Relaxed structures: Mo2SSeTe2

The S and Se atoms of Mo2SSeTe2 were arranged in different patterns on the sites that they share. All patterns used one cell of 12 atoms with 4 of these sites, and the atoms and the lattice relaxed.

Mo2SSeTe2 (P-6m2), P-6m2 order with 14% unlike pairs, relaxed in rev-vdW-DF2 (Quantum ESPRESSO):
{"group": "P-6m2", "cell": {"a": 3.382, "c": 26.88}, "sites": [["Mo", "1a", 0, 0, 0], ["Mo", "1b", 0, 0, 0.5], ["Mo", "2i", "2/3", "1/3", 0.2449], ["S", "2g", 0, 0, 0.1894], ["Se", "2g", 0, 0, 0.3065], ["Te", "2i", "2/3", "1/3", 0.0698], ["Te", "2i", "2/3", "1/3", 0.4302]]}

Mo2SSeTe2 (P-6m2), P-6m2 order with 14% unlike pairs, relaxed in LDA (GPAW):
{"group": "P-6m2", "cell": {"a": 3.316, "c": 26.119}, "sites": [["Mo", "1a", 0, 0, 0], ["Mo", "1b", 0, 0, 0.5], ["Mo", "2i", "2/3", "1/3", 0.2451], ["S", "2g", 0, 0, 0.1886], ["Se", "2g", 0, 0, 0.308], ["Te", "2i", "2/3", "1/3", 0.0709], ["Te", "2i", "2/3", "1/3", 0.4291]]}

Mo2SSeTe2 (P-6m2), P-6m2 order with 0% unlike pairs, relaxed in r2SCAN+rVV10 (VASP):
{"group": "P-6m2", "cell": {"a": 3.383, "c": 27.015}, "sites": [["Mo", "1e", "2/3", "1/3", 0], ["Mo", "1f", "2/3", "1/3", 0.5], ["Mo", "2g", 0, 0, 0.2456], ["S", "2g", 0, 0, 0.0553], ["Se", "2g", 0, 0, 0.4394], ["Te", "2i", "2/3", "1/3", 0.1767], ["Te", "2i", "2/3", "1/3", 0.3145]]}

Mo2SSeTe2 (P-6m2), P-6m2 order with 0% unlike pairs, relaxed in rev-vdW-DF2 (Quantum ESPRESSO):
{"group": "P-6m2", "cell": {"a": 3.382, "c": 26.877}, "sites": [["Mo", "1e", "2/3", "1/3", 0], ["Mo", "1f", "2/3", "1/3", 0.5], ["Mo", "2g", 0, 0, 0.2454], ["S", "2g", 0, 0, 0.056], ["Se", "2g", 0, 0, 0.4389], ["Te", "2i", "2/3", "1/3", 0.1756], ["Te", "2i", "2/3", "1/3", 0.3153]]}

Mo2SSeTe2 (P-6m2), P-6m2 order with 0% unlike pairs, relaxed in LDA (GPAW):
{"group": "P-6m2", "cell": {"a": 3.316, "c": 26.112}, "sites": [["Mo", "1e", "2/3", "1/3", 0], ["Mo", "1f", "2/3", "1/3", 0.5], ["Mo", "2g", 0, 0, 0.2455], ["S", "2g", 0, 0, 0.057], ["Se", "2g", 0, 0, 0.4375], ["Te", "2i", "2/3", "1/3", 0.1745], ["Te", "2i", "2/3", "1/3", 0.3164]]}
